Relaxed structures: GeSiP2

Films of GeSiP2 with (010) faces were cut to different thicknesses. Each has the bulk's composition, and bare surfaces. Indices refer to the conventional cell of the ordered crystal (Cm). On the tetragonal axes of the simpler crystal in which Si and Ge aren't told apart, (010) is of the type {100}. The in-plane lattice was held at the bulk's, and all atoms relaxed.

GeSiP2 (Cm), relaxed in PBEsol (GPAW):
{"group": "Cm", "cell": {"a": 6.521, "b": 3.457, "c": 6.541, "beta": 115.71}, "sites": [["Ge", "2a", 0.0026, 0.5, 0.5012], ["P", "2a", 0.2757, 0.5, 0.198], ["P", "2a", 0.2984, 0, 0.7278], ["Si", "2a", 0.4963, 0.5, 0]]}

The (010) surface of GeSiP2 (Cm), 3.5 Å film, relaxed in PBEsol (GPAW):
8
Lattice="6.5403 0.001 0 -2.8291 5.8756 0 0 0 14.7282" pbc="T T F"
Ge 0.446 5.723 6.338
P 1.391 1.432 6.422
P 3.158 3.98 6.593
Si 6.382 0.19 7.209
Si 4.967 3.128 7.52
P 4.572 1.043 8.135
P -0.023 4.37 8.307
Ge 1.86 2.785 8.39

The (010) surface of GeSiP2 (Cm), 5.2 Å film, relaxed in PBEsol (GPAW):
12
Lattice="6.5403 0.001 0 -2.8291 5.8756 0 0 0 16.4564" pbc="T T F"
Ge 3.216 0.026 6.517
P 1.183 1.206 6.62
P 3.191 4.225 6.577
Si 5.091 2.995 6.712
P 4.643 1.228 8.228
Ge 1.894 2.915 8.228
P -0.091 4.164 8.228
Si -2.803 5.824 8.228
Si 5.091 2.995 9.744
P 1.183 1.206 9.836
Ge 3.216 0.026 9.939
P 3.191 4.225 9.88

The (010) surface of GeSiP2 (Cm), 6.9 Å film, relaxed in PBEsol (GPAW):
16
Lattice="6.5403 0.001 0 -2.8291 5.8756 0 0 0 18.1846" pbc="T T F"
Ge 3.153 0.012 5.908
P 1.181 1.335 6.521
P 3.417 3.957 6.756
P 4.39 0.971 7.733
Si 6.413 0.056 7.784
P 0.162 4.48 7.877
Si 5.008 3.085 8.018
Ge 1.857 2.878 8.201
Ge 0.442 5.816 9.983
Si 6.423 0.147 10.166
P 1.577 1.542 10.307
Si 4.999 2.994 10.401
P 2.976 3.909 10.451
P 4.832 1.019 11.429
P -0.233 4.273 11.663
Ge 1.738 2.949 12.276

The (010) surface of GeSiP2 (Cm), 8.6 Å film, relaxed in PBEsol (GPAW):
20
Lattice="6.5403 0.001 0 -2.8291 5.8756 0 0 0 19.9129" pbc="T T F"
Ge 0.469 5.874 6.507
P 1.105 1.058 6.559
Si -1.391 2.975 6.583
P 3.081 4.066 6.59
Ge 1.703 2.805 7.976
Si 3.566 5.762 8.002
P 4.644 1.338 8.169
P -0.167 4.188 8.164
Ge 3.358 0.079 9.956
P 1.508 1.586 9.956
Si -1.336 3.05 9.956
P 3.468 4.585 9.956
P 4.644 1.338 11.744
P -0.167 4.188 11.749
Ge 1.703 2.805 11.937
Si 3.566 5.762 11.911
Si -1.391 2.975 13.33
P 3.081 4.066 13.323
P 1.105 1.058 13.354
Ge 0.469 5.874 13.406
